Crystal record: GeSb2SeTe3 (Pm)

The starting structure is that of GeSb2Te4 (R3m), with 1/4 of the Te replaced by Se in one ordered arrangement.

How was it computed?
VASP relaxed the cell in r2SCAN+rVV10, with PBE PAW potentials (Ge_d, Se, Sb, Te), a 500 eV cutoff, Gaussian smearing of 0.02 eV. That geometry also served for the hybrid HSE06@PBE (GPAW) and TPSS (VASP). A copy was also relaxed with rev-vdW-DF2 (VASP).

Computing times, on virtual CPUs of a shared Intel Xeon server
Method | k-points | One run
r2SCAN+rVV10 (VASP) | 4×6×2 | not given
rev-vdW-DF2 (VASP) | 4×6×2 | not given
TPSS (VASP) | 4×6×2 | not given
HSE06@PBE (GPAW) | 2×3×1 | 83 s on 4 CPUs
One run is the wall time to compute the 14-atom cell from scratch, at fixed geometry with those k-points, plus any analysis of its bands, orbitals and charges, which differs between methods.

Spin-orbit coupling is left out of the properties listed below, though the crystal holds Sb and Te.

Where are the atoms?
data_GeSb2SeTe3
_symmetry_space_group_name_H-M 'Pm'
_symmetry_Int_Tables_number 6
_cell_length_a 7.229
_cell_length_b 4.188
_cell_length_c 14.062
_cell_angle_alpha 90
_cell_angle_beta 100.15
_cell_angle_gamma 90
loop_
_atom_site_label
_atom_site_fract_x
_atom_site_fract_y
_atom_site_fract_z
Ge1 0.5568 0 0.7099
Ge2 0.0808 0.5 0.7085
Se1 0.372 0.5 0.6222
Se2 0.2102 0.5 0.1322
Sb1 0.4145 0 0.2698
Sb2 0.0079 0 0.001
Sb3 0.9339 0.5 0.2801
Sb4 0.4931 0.5 0.9934
Te1 0.8685 0 0.609
Te2 0.1417 0 0.4064
Te3 0.7136 0 0.1346
Te4 0.287 0 0.8651
Te5 0.6267 0.5 0.3945
Te6 0.7932 0.5 0.8731

What does the calculation predict?
Band gap (eV): r2SCAN+rVV10 gives 0.33, HSE06@PBE gives 0.51, rev-vdW-DF2 gives 0.17, TPSS gives 0.23
Formation energy (eV/atom): r2SCAN+rVV10 gives −0.126, rev-vdW-DF2 gives −0.142
Volume per atom (Å³): r2SCAN+rVV10 gives 29.93, rev-vdW-DF2 gives 29.93
Harmonic-mean hole mass (m_e): r2SCAN+rVV10 gives 0.14

In r2SCAN+rVV10 the gap is indirect.